Relaxed structures: FeNi8Cu2

In FeNi8Cu2, every Cu atom was replaced by Ag or Au. Each began in the structure of FeNi8Cu2, and the atoms and the lattice relaxed within its symmetry.

FeNi8Au2 (C2/m), held on the lattice of FeNi8Cu2, spin-polarized, relaxed in PBEsol (VASP):
{"group": "C2/m", "cell": {"a": 12.578, "b": 3.489, "c": 5.512, "beta": 105.25}, "sites": [["Au", "4i", 0.2231, 0.5, 0.6487], ["Fe", "2a", 0, 0, 0], ["Ni", "4i", 0.0385, 0.5, 0.7266], ["Ni", "4i", 0.0827, 0, 0.442], ["Ni", "4i", 0.129, 0.5, 0.1637], ["Ni", "4i", 0.172, 0, 0.9077]]}
